Relaxed structures: Pt4S5Se3

In Pt4S5Se3, every Pt atom was replaced by Ge, Zr or Sn. Each began in the structure of Pt4S5Se3, and the atoms and the lattice relaxed within its symmetry.

Pt4S5Se3 (Pm), relaxed in r2SCAN+D3(BJ):
{"group": "Pm", "cell": {"a": 6.259, "b": 3.613, "c": 10.392, "beta": 90.16}, "sites": [["Pt", "1a", 0.005, 0, 0.5029], ["Pt", "1a", 0.0054, 0, 0.9931], ["Pt", "1b", 0.4912, 0.5, 0.5053], ["Pt", "1b", 0.4986, 0.5, 0.9948], ["S", "1a", 0.331, 0, 0.6227], ["S", "1a", 0.3336, 0, 0.1086], ["S", "1a", 0.6679, 0, 0.8819], ["S", "1b", 0.1656, 0.5, 0.3848], ["S", "1b", 0.1682, 0.5, 0.8748], ["Se", "1a", 0.6632, 0, 0.3779], ["Se", "1b", 0.8328, 0.5, 0.6304], ["Se", "1b", 0.8377, 0.5, 0.1227]]}

Pt4S5Se3 (Pm), relaxed in rVV10:
{"group": "Pm", "cell": {"a": 6.402, "b": 3.695, "c": 10.245, "beta": 90.17}, "sites": [["Pt", "1a", 0.0051, 0, 0.5021], ["Pt", "1a", 0.006, 0, 0.9938], ["Pt", "1b", 0.4903, 0.5, 0.5047], ["Pt", "1b", 0.4987, 0.5, 0.9954], ["S", "1a", 0.3306, 0, 0.6257], ["S", "1a", 0.3339, 0, 0.1124], ["S", "1a", 0.6685, 0, 0.8795], ["S", "1b", 0.1652, 0.5, 0.3803], ["S", "1b", 0.1681, 0.5, 0.8715], ["Se", "1a", 0.6629, 0, 0.3734], ["Se", "1b", 0.8326, 0.5, 0.6337], ["Se", "1b", 0.8381, 0.5, 0.1276]]}

Pt4S5Se3 (Pm), relaxed in r2SCAN+D3(BJ)-ATM+SOC:
{"group": "Pm", "cell": {"a": 6.252, "b": 3.608, "c": 10.691, "beta": 90.2}, "sites": [["Pt", "1a", 0.0047, 0, 0.503], ["Pt", "1a", 0.0055, 0, 0.9932], ["Pt", "1b", 0.491, 0.5, 0.5052], ["Pt", "1b", 0.4988, 0.5, 0.9948], ["S", "1a", 0.3309, 0, 0.6199], ["S", "1a", 0.334, 0, 0.106], ["S", "1a", 0.6681, 0, 0.8844], ["S", "1b", 0.1651, 0.5, 0.3877], ["S", "1b", 0.1682, 0.5, 0.8777], ["Se", "1a", 0.663, 0, 0.3806], ["Se", "1b", 0.8326, 0.5, 0.6277], ["Se", "1b", 0.8379, 0.5, 0.1199]]}

Pt4S5Se3 (Pm), relaxed in HSE06+D3(BJ) (doubtful: it relaxed to a cell whose proportions differ from the given one's by over 8%):
{"group": "Pm", "cell": {"a": 6.234, "b": 3.599, "c": 9.521, "beta": 90.12}, "sites": [["Pt", "1a", 0.0054, 0, 0.5016], ["Pt", "1a", 0.0057, 0, 0.9936], ["Pt", "1b", 0.4907, 0.5, 0.5049], ["Pt", "1b", 0.4983, 0.5, 0.9957], ["S", "1a", 0.3308, 0, 0.6305], ["S", "1a", 0.3335, 0, 0.1175], ["S", "1a", 0.6677, 0, 0.8751], ["S", "1b", 0.166, 0.5, 0.3753], ["S", "1b", 0.1686, 0.5, 0.8674], ["Se", "1a", 0.6629, 0, 0.3693], ["Se", "1b", 0.8327, 0.5, 0.6377], ["Se", "1b", 0.8376, 0.5, 0.1315]]}

Ge4S5Se3 (Pm), relaxed in r2SCAN+D3(BJ):
{"group": "Pm", "cell": {"a": 6.016, "b": 3.483, "c": 12.001, "beta": 90.4}, "sites": [["Ge", "1a", 0.0025, 0, 0.5019], ["Ge", "1a", 0.0057, 0, 0.9953], ["Ge", "1b", 0.4918, 0.5, 0.5026], ["Ge", "1b", 0.5, 0.5, 0.9965], ["S", "1a", 0.3296, 0, 0.6162], ["S", "1a", 0.3347, 0, 0.1094], ["S", "1a", 0.667, 0, 0.8828], ["S", "1b", 0.1653, 0.5, 0.3881], ["S", "1b", 0.1694, 0.5, 0.8814], ["Se", "1a", 0.661, 0, 0.3765], ["Se", "1b", 0.8331, 0.5, 0.6277], ["Se", "1b", 0.8398, 0.5, 0.1215]]}

Ge4S5Se3 (Pm), relaxed in rVV10:
{"group": "Pm", "cell": {"a": 6.174, "b": 3.563, "c": 11.82, "beta": 90.7}, "sites": [["Ge", "1a", 0.0039, 0, 0.4993], ["Ge", "1a", 0.0064, 0, 0.9943], ["Ge", "1b", 0.4905, 0.5, 0.5053], ["Ge", "1b", 0.4996, 0.5, 0.9973], ["S", "1a", 0.3273, 0, 0.6214], ["S", "1a", 0.3346, 0, 0.114], ["S", "1a", 0.6641, 0, 0.8781], ["S", "1b", 0.1685, 0.5, 0.3828], ["S", "1b", 0.1691, 0.5, 0.8764], ["Se", "1a", 0.6595, 0, 0.3703], ["Se", "1b", 0.8345, 0.5, 0.6336], ["Se", "1b", 0.842, 0.5, 0.1272]]}

Ge4S5Se3 (Pm), relaxed in r2SCAN+D3(BJ)-ATM+SOC:
{"group": "Pm", "cell": {"a": 6.021, "b": 3.487, "c": 12.115, "beta": 90.43}, "sites": [["Ge", "1a", 0.0024, 0, 0.5019], ["Ge", "1a", 0.006, 0, 0.9956], ["Ge", "1b", 0.4915, 0.5, 0.5025], ["Ge", "1b", 0.5002, 0.5, 0.9965], ["S", "1a", 0.3295, 0, 0.615], ["S", "1a", 0.3352, 0, 0.1083], ["S", "1a", 0.6674, 0, 0.8839], ["S", "1b", 0.1649, 0.5, 0.3891], ["S", "1b", 0.1693, 0.5, 0.8826], ["Se", "1a", 0.6608, 0, 0.3775], ["Se", "1b", 0.8329, 0.5, 0.6266], ["Se", "1b", 0.8399, 0.5, 0.1206]]}

Ge4S5Se3 (Pm), relaxed in HSE06+D3(BJ):
{"group": "Pm", "cell": {"a": 5.954, "b": 3.446, "c": 11.582, "beta": 90.36}, "sites": [["Ge", "1a", 0.0024, 0, 0.5008], ["Ge", "1a", 0.0055, 0, 0.9949], ["Ge", "1b", 0.4922, 0.5, 0.503], ["Ge", "1b", 0.4999, 0.5, 0.9975], ["S", "1a", 0.3292, 0, 0.6192], ["S", "1a", 0.3338, 0, 0.1131], ["S", "1a", 0.6663, 0, 0.8803], ["S", "1b", 0.1662, 0.5, 0.3842], ["S", "1b", 0.1701, 0.5, 0.8784], ["Se", "1a", 0.6607, 0, 0.3728], ["Se", "1b", 0.8336, 0.5, 0.6307], ["Se", "1b", 0.8401, 0.5, 0.1251]]}

Zr4S5Se3 (Pm), relaxed in r2SCAN+D3(BJ):
{"group": "Pm", "cell": {"a": 6.428, "b": 3.714, "c": 12.009, "beta": 90.3}, "sites": [["S", "1a", 0.3316, 0, 0.621], ["S", "1a", 0.3371, 0, 0.1148], ["S", "1a", 0.6688, 0, 0.8789], ["S", "1b", 0.1619, 0.5, 0.3825], ["S", "1b", 0.1689, 0.5, 0.8766], ["Se", "1a", 0.6618, 0, 0.3696], ["Se", "1b", 0.8312, 0.5, 0.6339], ["Se", "1b", 0.8391, 0.5, 0.1289], ["Zr", "1a", 0.0013, 0, 0.4997], ["Zr", "1a", 0.0057, 0, 0.9937], ["Zr", "1b", 0.4919, 0.5, 0.5039], ["Zr", "1b", 0.5009, 0.5, 0.9965]]}

Zr4S5Se3 (Pm), relaxed in r2SCAN+D3(BJ)-ATM+SOC:
{"group": "Pm", "cell": {"a": 6.436, "b": 3.719, "c": 12.1, "beta": 90.31}, "sites": [["S", "1a", 0.332, 0, 0.6201], ["S", "1a", 0.3371, 0, 0.1136], ["S", "1a", 0.6688, 0, 0.8797], ["S", "1b", 0.1618, 0.5, 0.3838], ["S", "1b", 0.1685, 0.5, 0.8775], ["Se", "1a", 0.6621, 0, 0.3706], ["Se", "1b", 0.8313, 0.5, 0.6332], ["Se", "1b", 0.8388, 0.5, 0.1278], ["Zr", "1a", 0.0012, 0, 0.5], ["Zr", "1a", 0.0056, 0, 0.9936], ["Zr", "1b", 0.4919, 0.5, 0.5039], ["Zr", "1b", 0.5008, 0.5, 0.9962]]}

Zr4S5Se3 (Pm), relaxed in HSE06+D3(BJ):
{"group": "Pm", "cell": {"a": 6.335, "b": 3.66, "c": 11.567, "beta": 90.21}, "sites": [["S", "1a", 0.331, 0, 0.6263], ["S", "1a", 0.3357, 0, 0.1206], ["S", "1a", 0.6679, 0, 0.8743], ["S", "1b", 0.1635, 0.5, 0.3766], ["S", "1b", 0.1696, 0.5, 0.8715], ["Se", "1a", 0.6616, 0, 0.3642], ["Se", "1b", 0.832, 0.5, 0.6387], ["Se", "1b", 0.839, 0.5, 0.1341], ["Zr", "1a", 0.0019, 0, 0.4989], ["Zr", "1a", 0.0053, 0, 0.9935], ["Zr", "1b", 0.4924, 0.5, 0.5041], ["Zr", "1b", 0.5003, 0.5, 0.9971]]}

Sn4S5Se3 (Pm), relaxed in r2SCAN+D3(BJ):
{"group": "Pm", "cell": {"a": 6.439, "b": 3.723, "c": 12.165, "beta": 90.34}, "sites": [["S", "1a", 0.3304, 0, 0.6214], ["S", "1a", 0.3352, 0, 0.1147], ["S", "1a", 0.6669, 0, 0.8778], ["S", "1b", 0.1645, 0.5, 0.3826], ["S", "1b", 0.1696, 0.5, 0.8763], ["Se", "1a", 0.6612, 0, 0.3708], ["Se", "1b", 0.8328, 0.5, 0.6333], ["Se", "1b", 0.8395, 0.5, 0.127], ["Sn", "1a", 0.0008, 0, 0.5011], ["Sn", "1a", 0.0047, 0, 0.9947], ["Sn", "1b", 0.4936, 0.5, 0.5032], ["Sn", "1b", 0.5009, 0.5, 0.9971]]}

Sn4S5Se3 (Pm), relaxed in rVV10:
{"group": "Pm", "cell": {"a": 6.596, "b": 3.816, "c": 11.884, "beta": 90.37}, "sites": [["S", "1a", 0.3299, 0, 0.6267], ["S", "1a", 0.334, 0, 0.1198], ["S", "1a", 0.6655, 0, 0.8724], ["S", "1b", 0.1656, 0.5, 0.3775], ["S", "1b", 0.1703, 0.5, 0.8706], ["Se", "1a", 0.6606, 0, 0.3646], ["Se", "1b", 0.8337, 0.5, 0.6396], ["Se", "1b", 0.8404, 0.5, 0.1328], ["Sn", "1a", 0.0014, 0, 0.5007], ["Sn", "1a", 0.0048, 0, 0.9937], ["Sn", "1b", 0.4933, 0.5, 0.504], ["Sn", "1b", 0.5004, 0.5, 0.9976]]}

Sn4S5Se3 (Pm), relaxed in r2SCAN+D3(BJ)-ATM+SOC:
{"group": "Pm", "cell": {"a": 6.444, "b": 3.726, "c": 12.265, "beta": 90.35}, "sites": [["S", "1a", 0.3304, 0, 0.6204], ["S", "1a", 0.3356, 0, 0.1137], ["S", "1a", 0.6672, 0, 0.8787], ["S", "1b", 0.1641, 0.5, 0.3837], ["S", "1b", 0.1695, 0.5, 0.8773], ["Se", "1a", 0.6612, 0, 0.3718], ["Se", "1b", 0.8326, 0.5, 0.6323], ["Se", "1b", 0.8394, 0.5, 0.1261], ["Sn", "1a", 0.0007, 0, 0.5013], ["Sn", "1a", 0.0049, 0, 0.9949], ["Sn", "1b", 0.4934, 0.5, 0.5031], ["Sn", "1b", 0.501, 0.5, 0.9969]]}

Sn4S5Se3 (Pm), relaxed in HSE06+D3(BJ):
{"group": "Pm", "cell": {"a": 6.373, "b": 3.685, "c": 11.689, "beta": 90.28}, "sites": [["S", "1a", 0.3298, 0, 0.6254], ["S", "1a", 0.3337, 0, 0.1193], ["S", "1a", 0.6656, 0, 0.8744], ["S", "1b", 0.1661, 0.5, 0.378], ["S", "1b", 0.1705, 0.5, 0.8723], ["Se", "1a", 0.6609, 0, 0.3663], ["Se", "1b", 0.8338, 0.5, 0.637], ["Se", "1b", 0.8398, 0.5, 0.1313], ["Sn", "1a", 0.0011, 0, 0.4999], ["Sn", "1a", 0.0043, 0, 0.9941], ["Sn", "1b", 0.494, 0.5, 0.5038], ["Sn", "1b", 0.5004, 0.5, 0.9982]]}

Ge4S5Se3 (Pm), held on the lattice of Pt4S5Se3, relaxed in r2SCAN+D3(BJ):
{"group": "Pm", "cell": {"a": 6.259, "b": 3.613, "c": 10.393, "beta": 90.16}, "sites": [["Ge", "1a", 0.0068, 0, 0.5022], ["Ge", "1a", 0.0069, 0, 0.9937], ["Ge", "1b", 0.4904, 0.5, 0.5037], ["Ge", "1b", 0.4967, 0.5, 0.9969], ["S", "1a", 0.3296, 0, 0.6296], ["S", "1a", 0.3304, 0, 0.1217], ["S", "1a", 0.6628, 0, 0.8706], ["S", "1b", 0.1694, 0.5, 0.3755], ["S", "1b", 0.1712, 0.5, 0.8679], ["Se", "1a", 0.6616, 0, 0.3641], ["Se", "1b", 0.8346, 0.5, 0.6412], ["Se", "1b", 0.8398, 0.5, 0.133]]}

Ge4S5Se3 (Pm), held on the lattice of Pt4S5Se3, relaxed in rVV10:
{"group": "Pm", "cell": {"a": 6.402, "b": 3.695, "c": 10.245, "beta": 90.17}, "sites": [["Ge", "1a", 0.0078, 0, 0.5023], ["Ge", "1a", 0.0082, 0, 0.993], ["Ge", "1b", 0.4887, 0.5, 0.5045], ["Ge", "1b", 0.4964, 0.5, 0.9968], ["S", "1a", 0.3295, 0, 0.6357], ["S", "1a", 0.3307, 0, 0.127], ["S", "1a", 0.6629, 0, 0.8642], ["S", "1b", 0.1699, 0.5, 0.3701], ["S", "1b", 0.1702, 0.5, 0.8611], ["Se", "1a", 0.6622, 0, 0.3569], ["Se", "1b", 0.8339, 0.5, 0.6484], ["Se", "1b", 0.8396, 0.5, 0.14]]}

Ge4S5Se3 (Pm), held on the lattice of Pt4S5Se3, relaxed in r2SCAN+D3(BJ)-ATM+SOC:
{"group": "Pm", "cell": {"a": 6.252, "b": 3.608, "c": 10.689, "beta": 90.19}, "sites": [["Ge", "1a", 0.0064, 0, 0.5023], ["Ge", "1a", 0.0068, 0, 0.9942], ["Ge", "1b", 0.4905, 0.5, 0.5032], ["Ge", "1b", 0.497, 0.5, 0.9967], ["S", "1a", 0.3294, 0, 0.6266], ["S", "1a", 0.3309, 0, 0.119], ["S", "1a", 0.6632, 0, 0.8732], ["S", "1b", 0.1689, 0.5, 0.3782], ["S", "1b", 0.171, 0.5, 0.8709], ["Se", "1a", 0.6616, 0, 0.3667], ["Se", "1b", 0.8345, 0.5, 0.6383], ["Se", "1b", 0.8397, 0.5, 0.1306]]}

Ge4S5Se3 (Pm), held on the lattice of Pt4S5Se3, relaxed in HSE06+D3(BJ) (doubtful: it relaxed to a cell whose proportions differ from the given one's by over 8%):
{"group": "Pm", "cell": {"a": 6.234, "b": 3.599, "c": 9.519, "beta": 90.12}, "sites": [["Ge", "1a", 0.0073, 0, 0.9916], ["Ge", "1a", 0.0081, 0, 0.5016], ["Ge", "1b", 0.49, 0.5, 0.5058], ["Ge", "1b", 0.4953, 0.5, 0.9972], ["S", "1a", 0.329, 0, 0.1284], ["S", "1a", 0.33, 0, 0.6378], ["S", "1a", 0.6613, 0, 0.8636], ["S", "1b", 0.1709, 0.5, 0.3686], ["S", "1b", 0.1716, 0.5, 0.8596], ["Se", "1a", 0.6611, 0, 0.3574], ["Se", "1b", 0.8351, 0.5, 0.6491], ["Se", "1b", 0.8402, 0.5, 0.1393]]}
